Relaxed structures: VRuRhZn

In VRuRhZn, one V atom in 8 was replaced by Ti or Mo. All runs used one cell of 32 atoms, in which the atoms and the lattice relaxed.

VRuRhZn (F-43m), relaxed in r2SCAN+D3(BJ)-ATM:
{"group": "F-43m", "cell": {"a": 5.948}, "sites": [["Rh", "4c", 0.25, 0.25, 0.25], ["Ru", "4d", 0.25, 0.25, 0.75], ["V", "4a", 0, 0, 0], ["Zn", "4b", 0, 0, 0.5]]}

VRuRhZn (F-43m), relaxed in HSEsol:
{"group": "F-43m", "cell": {"a": 5.897}, "sites": [["Rh", "4c", 0.25, 0.25, 0.25], ["Ru", "4d", 0.25, 0.25, 0.75], ["V", "4a", 0, 0, 0], ["Zn", "4b", 0, 0, 0.5]]}

VRuRhZn (F-43m), relaxed in HSE06:
{"group": "F-43m", "cell": {"a": 5.944}, "sites": [["Rh", "4c", 0.25, 0.25, 0.25], ["Ru", "4d", 0.25, 0.25, 0.75], ["V", "4a", 0, 0, 0], ["Zn", "4b", 0, 0, 0.5]]}

Ti substituting for V in VRuRhZn (F-43m), 1 in 8, relaxed in r2SCAN:
{"group": "F-43m", "cell": {"a": 11.941}, "sites": [["Rh", "16e", 0.1247, 0.1247, 0.3753], ["Rh", "16e", 0.126, 0.126, 0.874], ["Ru", "16e", 0.1248, 0.1248, 0.6248], ["Ru", "16e", 0.1268, 0.1268, 0.1268], ["Ti", "4a", 0, 0, 0], ["V", "4b", 0, 0, 0.5], ["V", "24g", 0.0001, 0.25, 0.75], ["Zn", "4c", 0.25, 0.25, 0.25], ["Zn", "4d", 0.25, 0.25, 0.75], ["Zn", "24f", 0, 0, 0.2494]]}

Ti substituting for V in VRuRhZn (F-43m), 1 in 8, relaxed in PBEsol:
{"group": "F-43m", "cell": {"a": 11.888}, "sites": [["Rh", "16e", 0.1247, 0.1247, 0.3753], ["Rh", "16e", 0.126, 0.126, 0.874], ["Ru", "16e", 0.1248, 0.1248, 0.6248], ["Ru", "16e", 0.1268, 0.1268, 0.1268], ["Ti", "4a", 0, 0, 0], ["V", "4b", 0, 0, 0.5], ["V", "24g", 0, 0.25, 0.75], ["Zn", "4c", 0.25, 0.25, 0.25], ["Zn", "4d", 0.25, 0.25, 0.75], ["Zn", "24f", 0, 0, 0.2493]]}

Ti substituting for V in VRuRhZn (F-43m), 1 in 8, relaxed in r2SCAN+D3(BJ)-ATM:
{"group": "F-43m", "cell": {"a": 11.916}, "sites": [["Rh", "16e", 0.1247, 0.1247, 0.3753], ["Rh", "16e", 0.126, 0.126, 0.874], ["Ru", "16e", 0.1248, 0.1248, 0.6248], ["Ru", "16e", 0.1268, 0.1268, 0.1268], ["Ti", "4a", 0, 0, 0], ["V", "4b", 0, 0, 0.5], ["V", "24g", 0.0001, 0.25, 0.75], ["Zn", "4c", 0.25, 0.25, 0.25], ["Zn", "4d", 0.25, 0.25, 0.75], ["Zn", "24f", 0, 0, 0.2494]]}

Ti substituting for V in VRuRhZn (F-43m), 1 in 8, relaxed in HSEsol:
{"group": "F-43m", "cell": {"a": 11.813}, "sites": [["Rh", "16e", 0.1248, 0.1248, 0.3752], ["Rh", "16e", 0.1261, 0.1261, 0.8739], ["Ru", "16e", 0.1248, 0.1248, 0.6248], ["Ru", "16e", 0.1268, 0.1268, 0.1268], ["Ti", "4a", 0, 0, 0], ["V", "4b", 0, 0, 0.5], ["V", "24g", 0.0001, 0.25, 0.75], ["Zn", "4c", 0.25, 0.25, 0.25], ["Zn", "4d", 0.25, 0.25, 0.75], ["Zn", "24f", 0, 0, 0.2494]]}

Ti substituting for V in VRuRhZn (F-43m), 1 in 8, relaxed in HSE06:
{"group": "F-43m", "cell": {"a": 11.907}, "sites": [["Rh", "16e", 0.1248, 0.1248, 0.3752], ["Rh", "16e", 0.1261, 0.1261, 0.8739], ["Ru", "16e", 0.1248, 0.1248, 0.6248], ["Ru", "16e", 0.1268, 0.1268, 0.1268], ["Ti", "4a", 0, 0, 0], ["V", "4b", 0, 0, 0.5], ["V", "24g", 0.0001, 0.25, 0.75], ["Zn", "4c", 0.25, 0.25, 0.25], ["Zn", "4d", 0.25, 0.25, 0.75], ["Zn", "24f", 0, 0, 0.2494]]}

Mo substituting for V in VRuRhZn (F-43m), 1 in 8, relaxed in r2SCAN:
{"group": "F-43m", "cell": {"a": 11.953}, "sites": [["Mo", "4a", 0, 0, 0], ["Rh", "16e", 0.1252, 0.1252, 0.3748], ["Rh", "16e", 0.1264, 0.1264, 0.8736], ["Ru", "16e", 0.1251, 0.1251, 0.6251], ["Ru", "16e", 0.1257, 0.1257, 0.1257], ["V", "4b", 0, 0, 0.5], ["V", "24g", 0, 0.25, 0.75], ["Zn", "4c", 0.25, 0.25, 0.25], ["Zn", "4d", 0.25, 0.25, 0.75], ["Zn", "24f", 0, 0, 0.2505]]}

Mo substituting for V in VRuRhZn (F-43m), 1 in 8, relaxed in PBEsol:
{"group": "F-43m", "cell": {"a": 11.899}, "sites": [["Mo", "4a", 0, 0, 0], ["Rh", "16e", 0.1251, 0.1251, 0.3749], ["Rh", "16e", 0.1263, 0.1263, 0.8737], ["Ru", "16e", 0.1251, 0.1251, 0.6251], ["Ru", "16e", 0.1258, 0.1258, 0.1258], ["V", "4b", 0, 0, 0.5], ["V", "24g", 0, 0.25, 0.75], ["Zn", "4c", 0.25, 0.25, 0.25], ["Zn", "4d", 0.25, 0.25, 0.75], ["Zn", "24f", 0, 0, 0.2504]]}

Mo substituting for V in VRuRhZn (F-43m), 1 in 8, relaxed in r2SCAN+D3(BJ)-ATM:
{"group": "F-43m", "cell": {"a": 11.928}, "sites": [["Mo", "4a", 0, 0, 0], ["Rh", "16e", 0.1252, 0.1252, 0.3748], ["Rh", "16e", 0.1264, 0.1264, 0.8736], ["Ru", "16e", 0.125, 0.125, 0.625], ["Ru", "16e", 0.1257, 0.1257, 0.1257], ["V", "4b", 0, 0, 0.5], ["V", "24g", 0, 0.25, 0.75], ["Zn", "4c", 0.25, 0.25, 0.25], ["Zn", "4d", 0.25, 0.25, 0.75], ["Zn", "24f", 0, 0, 0.2504]]}

Mo substituting for V in VRuRhZn (F-43m), 1 in 8, relaxed in HSEsol:
{"group": "F-43m", "cell": {"a": 11.825}, "sites": [["Mo", "4a", 0, 0, 0], ["Rh", "16e", 0.1253, 0.1253, 0.3747], ["Rh", "16e", 0.1265, 0.1265, 0.8735], ["Ru", "16e", 0.125, 0.125, 0.625], ["Ru", "16e", 0.1256, 0.1256, 0.1256], ["V", "4b", 0, 0, 0.5], ["V", "24g", 0, 0.25, 0.75], ["Zn", "4c", 0.25, 0.25, 0.25], ["Zn", "4d", 0.25, 0.25, 0.75], ["Zn", "24f", 0, 0, 0.2504]]}

Mo substituting for V in VRuRhZn (F-43m), 1 in 8, relaxed in HSE06:
{"group": "F-43m", "cell": {"a": 11.919}, "sites": [["Mo", "4a", 0, 0, 0], ["Rh", "16e", 0.1253, 0.1253, 0.3747], ["Rh", "16e", 0.1264, 0.1264, 0.8736], ["Ru", "16e", 0.125, 0.125, 0.625], ["Ru", "16e", 0.1255, 0.1255, 0.1255], ["V", "4b", 0, 0, 0.5], ["V", "24g", 0, 0.25, 0.75], ["Zn", "4c", 0.25, 0.25, 0.25], ["Zn", "4d", 0.25, 0.25, 0.75], ["Zn", "24f", 0, 0, 0.2505]]}
